Relaxed structures: Sc2Zn2O5

Films of Sc2Zn2O5 with (10-10) faces were cut to different thicknesses. Each has the bulk's composition, and bare surfaces. Indices refer to the conventional cell of the ordered crystal (P-3m1). The in-plane lattice was held at the bulk's, and all atoms relaxed.

Sc2Zn2O5 (P-3m1), relaxed in r2SCAN:
{"group": "P-3m1", "cell": {"a": 3.148, "c": 12.145}, "sites": [["O", "1a", 0, 0, 0], ["O", "2d", "1/3", "2/3", 0.1958], ["O", "2d", "1/3", "2/3", 0.6234], ["Sc", "2c", 0, 0, 0.313], ["Zn", "2d", "1/3", "2/3", 0.902]]}

Sc2Zn2O5 (P-3m1), relaxed in PBEsol:
{"group": "P-3m1", "cell": {"a": 3.138, "c": 12.52}, "sites": [["O", "1a", 0, 0, 0], ["O", "2d", "1/3", "2/3", 0.1896], ["O", "2d", "1/3", "2/3", 0.6359], ["Sc", "2c", 0, 0, 0.3022], ["Zn", "2d", "1/3", "2/3", 0.905]]}

Sc2Zn2O5 (P-3m1), relaxed in r2SCAN+D3(BJ)-ATM:
{"group": "P-3m1", "cell": {"a": 3.141, "c": 11.912}, "sites": [["O", "1a", 0, 0, 0], ["O", "2d", "1/3", "2/3", 0.1989], ["O", "2d", "1/3", "2/3", 0.6169], ["Sc", "2c", 0, 0, 0.3181], ["Zn", "2d", "1/3", "2/3", 0.9005]]}

Sc2Zn2O5 (P-3m1), relaxed in HSE06:
{"group": "P-3m1", "cell": {"a": 3.148, "c": 12.953}, "sites": [["O", "1a", 0, 0, 0], ["O", "2d", "1/3", "2/3", 0.1845], ["O", "2d", "1/3", "2/3", 0.647], ["Sc", "2c", 0, 0, 0.2944], ["Zn", "2d", "1/3", "2/3", 0.9077]]}

The (10-10) surface of Sc2Zn2O5 (P-3m1), 5.5 Å film, relaxed in r2SCAN:
18
Lattice="3.1475 0 0 0 12.1443 0 0 0 17.5981" pbc="T T F"
O 0 3.664 5.543
Sc 1.574 3.742 6.573
O 0 8.206 7.518
Zn 0 0.765 7.705
O 1.574 1.999 7.656
O 1.574 11.32 7.738
O 0 5.435 7.779
Sc 1.574 7.005 7.822
Zn 0 10.084 7.883
Zn 1.574 2.06 9.716
Sc 0 5.139 9.776
O 1.574 6.709 9.819
O 0 0.824 9.86
O 0 10.145 9.942
Zn 1.574 11.379 9.893
O 1.574 3.938 10.08
Sc 0 8.402 11.025
O 1.574 8.481 12.055

The (10-10) surface of Sc2Zn2O5 (P-3m1), 5.5 Å film, relaxed in PBEsol:
18
Lattice="3.1377 0 0 0 12.519 0 0 0 17.5981" pbc="T T F"
O 0 3.79 5.651
Sc 1.569 3.826 6.678
O 1.569 1.981 7.594
Zn 0 0.741 7.699
O 0 8.482 7.71
O 0 5.693 7.768
O 1.569 11.647 7.756
Sc 1.569 7.224 7.875
Zn 0 10.395 7.956
Zn 1.569 2.124 9.643
Sc 0 5.295 9.723
O 0 0.872 9.842
O 1.569 6.826 9.83
O 1.569 4.037 9.888
Zn 1.569 11.778 9.899
O 0 10.538 10.004
Sc 0 8.693 10.92
O 1.569 8.729 11.947

The (10-10) surface of Sc2Zn2O5 (P-3m1), 5.5 Å film, relaxed in r2SCAN+D3(BJ)-ATM:
18
Lattice="3.1408 0 0 0 11.9142 0 0 0 17.5981" pbc="T T F"
O 0 3.584 5.516
Sc 1.57 3.687 6.55
O 0 8.043 7.439
Zn 0 0.772 7.709
O 1.57 1.998 7.694
O 1.57 11.123 7.72
O 0 5.302 7.783
Sc 1.57 6.873 7.807
Zn 0 9.898 7.846
Zn 1.57 2.016 9.752
Sc 0 5.041 9.791
O 1.57 6.612 9.815
O 0 0.791 9.879
O 0 9.916 9.905
Zn 1.57 11.142 9.889
O 1.57 3.871 10.16
Sc 0 8.227 11.048
O 1.57 8.33 12.082

The (10-10) surface of Sc2Zn2O5 (P-3m1), 8.3 Å film, relaxed in r2SCAN:
27
Lattice="3.1475 0 0 0 12.1443 0 0 0 20.3569" pbc="T T F"
O 0 2.062 6.587
O 0 8.695 6.595
Zn 0 10.589 7.013
Sc 1.574 3.244 7.104
O 1.574 11.596 7.624
O 0 4.463 7.792
Sc 1.574 8.352 7.843
Zn 0 0.955 8.153
O 1.574 2.43 9.018
O 0 9.527 8.952
O 1.574 7.388 9.568
Zn 1.574 10.811 9.619
Sc 0 4.007 9.731
O 0 0 10.178
Sc 0 8.137 10.626
Zn 1.574 1.334 10.738
O 1.574 4.757 10.789
O 1.574 9.715 11.339
O 0 2.617 11.405
Zn 0 11.19 12.204
Sc 1.574 3.793 12.514
O 0 7.682 12.565
O 1.574 0.548 12.733
Zn 0 1.556 13.344
Sc 1.574 8.901 13.253
O 0 3.45 13.762
O 0 10.082 13.77

The (10-10) surface of Sc2Zn2O5 (P-3m1), 8.3 Å film, relaxed in PBEsol:
27
Lattice="3.1377 0 0 0 12.519 0 0 0 20.3569" pbc="T T F"
O 0 2.012 6.565
O 0 9.032 6.65
Zn 0 10.928 7.03
Sc 1.569 3.196 7.086
O 1.569 11.939 7.635
O 0 4.409 7.756
Sc 1.569 8.734 7.911
Zn 0 0.939 8.145
O 1.569 2.414 9
O 0 9.887 8.996
O 1.569 7.753 9.626
Zn 1.569 11.187 9.635
Sc 0 3.997 9.688
O 0 0 10.178
Zn 1.569 1.332 10.721
O 1.569 4.766 10.731
Sc 0 8.522 10.669
O 0 2.632 11.361
O 1.569 10.105 11.357
Zn 0 11.58 12.212
Sc 1.569 3.785 12.445
O 0 8.11 12.6
O 1.569 0.58 12.722
Zn 0 1.591 13.327
Sc 1.569 9.323 13.271
O 0 3.487 13.707
O 0 10.507 13.792

The (10-10) surface of Sc2Zn2O5 (P-3m1), 8.3 Å film, relaxed in r2SCAN+D3(BJ)-ATM:
27
Lattice="3.1408 0 0 0 11.9142 0 0 0 20.3569" pbc="T T F"
O 0 2.081 6.599
O 0 8.481 6.576
Zn 0 10.371 7.018
Sc 1.57 3.259 7.117
O 1.57 11.388 7.627
O 0 4.485 7.808
Sc 1.57 8.119 7.818
Zn 0 0.96 8.158
O 0 9.307 8.935
O 1.57 2.436 9.027
O 1.57 7.178 9.55
Zn 1.57 10.584 9.612
Sc 0 3.997 9.747
O 0 0 10.178
Sc 0 7.918 10.61
Zn 1.57 1.33 10.744
O 1.57 4.736 10.807
O 1.57 9.479 11.33
O 0 2.607 11.422
Zn 0 10.954 12.199
Sc 1.57 3.795 12.538
O 0 7.429 12.549
O 1.57 0.526 12.73
Sc 1.57 8.656 13.239
Zn 0 1.543 13.339
O 0 3.433 13.781
O 0 9.833 13.757

The (10-10) surface of Sc2Zn2O5 (P-3m1), 8.3 Å film, relaxed in HSE06:
27
Lattice="3.1482 0 0 0 12.9628 0 0 0 20.3569" pbc="T T F"
O 0 2.006 6.527
O 0 9.432 6.691
Sc 1.574 3.189 7.037
Zn 0 11.349 7.011
O 1.574 12.346 7.617
O 0 4.391 7.716
Sc 1.574 9.152 7.949
Zn 0 0.936 8.123
O 1.574 2.386 8.957
O 0 10.317 9.019
Sc 0 3.993 9.65
Zn 1.574 11.629 9.644
O 1.574 8.189 9.676
O 0 0 10.178
Zn 1.574 1.334 10.712
O 1.574 4.774 10.681
Sc 0 8.97 10.707
O 0 2.646 11.338
O 1.574 10.577 11.4
Zn 0 12.027 12.234
Sc 1.574 3.811 12.408
O 0 8.572 12.64
O 1.574 0.617 12.74
Zn 0 1.613 13.346
Sc 1.574 9.774 13.32
O 0 3.531 13.666
O 0 10.957 13.83

The (10-10) surface of Sc2Zn2O5 (P-3m1), 11.0 Å film, relaxed in r2SCAN:
36
Lattice="3.1475 0 0 0 12.1443 0 0 0 23.1157" pbc="T T F"
O 0 8.849 6.519
O 0 1.891 6.708
Zn 0 10.74 6.906
Sc 1.574 3.095 7.196
O 1.574 11.558 7.666
Sc 1.574 8.517 7.766
O 0 4.298 7.855
Zn 0 0.907 8.36
O 0 9.549 8.965
O 1.574 2.33 9.168
O 1.574 7.387 9.399
Zn 1.574 10.801 9.659
Sc 0 3.88 9.796
O 0 0.003 10.227
Sc 0 8.068 10.477
O 1.574 4.694 10.737
Zn 1.574 1.313 10.973
O 1.574 9.601 11.382
O 0 2.544 11.734
Zn 0 10.831 12.142
O 0 7.451 12.378
Sc 1.574 4.077 12.639
O 1.574 12.141 12.888
Sc 1.574 8.265 13.32
Zn 0 1.343 13.456
O 0 4.757 13.717
O 0 9.814 13.948
O 1.574 2.595 14.151
Zn 1.574 11.237 14.756
O 1.574 7.846 15.26
O 0 0.586 15.45
Sc 0 3.628 15.35
Sc 0 9.05 15.92
Zn 1.574 1.404 16.209
O 1.574 10.253 16.408
O 1.574 3.295 16.597

The (10-10) surface of Sc2Zn2O5 (P-3m1), 11.0 Å film, relaxed in PBEsol:
36
Lattice="3.1377 0 0 0 12.519 0 0 0 23.1157" pbc="T T F"
O 0 9.182 6.57
O 0 1.866 6.707
Zn 0 11.07 6.938
Sc 1.569 3.068 7.203
O 1.569 11.904 7.681
O 0 4.268 7.847
Sc 1.569 8.883 7.823
Zn 0 0.895 8.357
O 0 9.905 9.006
O 1.569 2.329 9.165
O 1.569 7.743 9.445
Zn 1.569 11.173 9.682
Sc 0 3.873 9.779
O 0 0.007 10.227
Sc 0 8.433 10.515
O 1.569 4.698 10.706
Zn 1.569 1.323 10.964
O 1.569 9.963 11.401
O 0 2.556 11.715
Zn 0 11.196 12.152
O 0 7.821 12.41
Sc 1.569 4.086 12.601
O 1.569 12.512 12.889
Sc 1.569 8.646 13.337
Zn 0 1.346 13.433
O 0 4.776 13.67
O 0 10.19 13.951
O 1.569 2.614 14.11
Zn 1.569 11.624 14.759
Sc 0 3.636 15.292
O 1.569 8.251 15.269
O 0 0.615 15.435
Sc 0 9.451 15.913
Zn 1.569 1.449 16.178
O 1.569 10.653 16.409
O 1.569 3.337 16.545

The (10-10) surface of Sc2Zn2O5 (P-3m1), 11.0 Å film, relaxed in r2SCAN+D3(BJ)-ATM:
36
Lattice="3.1408 0 0 0 11.9142 0 0 0 23.1157" pbc="T T F"
O 0 8.669 6.493
O 0 1.922 6.72
Zn 0 10.552 6.905
Sc 1.57 3.119 7.217
Sc 1.57 8.32 7.737
O 1.57 11.372 7.67
O 0 4.32 7.887
Zn 0 0.93 8.372
O 0 9.351 8.941
O 1.57 2.335 9.184
O 1.57 7.193 9.363
Zn 1.57 10.59 9.649
Sc 0 3.874 9.824
O 0 0.011 10.236
Sc 0 7.864 10.448
O 1.57 4.678 10.772
Zn 1.57 1.306 10.989
O 1.57 9.38 11.362
O 0 2.534 11.753
Zn 0 10.608 12.127
O 0 7.236 12.344
Sc 1.57 4.05 12.667
O 1.57 11.904 12.88
Sc 1.57 8.041 13.292
Zn 0 1.324 13.467
O 0 4.721 13.753
O 0 9.579 13.932
O 1.57 2.563 14.175
Zn 1.57 10.984 14.744
O 1.57 7.595 15.229
O 0 0.542 15.446
Sc 0 3.594 15.378
Sc 0 8.795 15.899
Zn 1.57 1.362 16.211
O 1.57 9.992 16.396
O 1.57 3.245 16.623

The (10-10) surface of Sc2Zn2O5 (P-3m1), 11.0 Å film, relaxed in HSE06:
36
Lattice="3.1482 0 0 0 12.9628 0 0 0 23.1157" pbc="T T F"
O 0 9.55 6.6
O 0 1.839 6.678
Zn 0 11.461 6.908
Sc 1.574 3.043 7.157
O 1.574 12.285 7.654
O 0 4.237 7.802
Sc 1.574 9.261 7.849
Zn 0 0.862 8.338
O 0 10.3 9.016
O 1.574 2.294 9.129
O 1.574 8.147 9.493
Sc 0 3.863 9.74
Zn 1.574 11.583 9.676
O 0 12.936 10.219
Sc 0 8.856 10.551
O 1.574 4.688 10.658
Zn 1.574 1.31 10.945
O 1.574 10.406 11.425
O 0 2.557 11.69
Zn 0 11.652 12.171
O 0 8.275 12.458
Sc 1.574 4.107 12.565
O 1.574 0.027 12.897
Zn 0 1.38 13.439
Sc 1.574 9.1 13.375
O 0 4.815 13.623
O 0 10.669 13.987
O 1.574 2.663 14.099
Zn 1.574 12.101 14.778
Sc 0 3.702 15.267
O 1.574 8.725 15.313
O 0 0.677 15.462
Sc 0 9.92 15.959
Zn 1.574 1.502 16.208
O 1.574 11.124 16.438
O 1.574 3.413 16.516
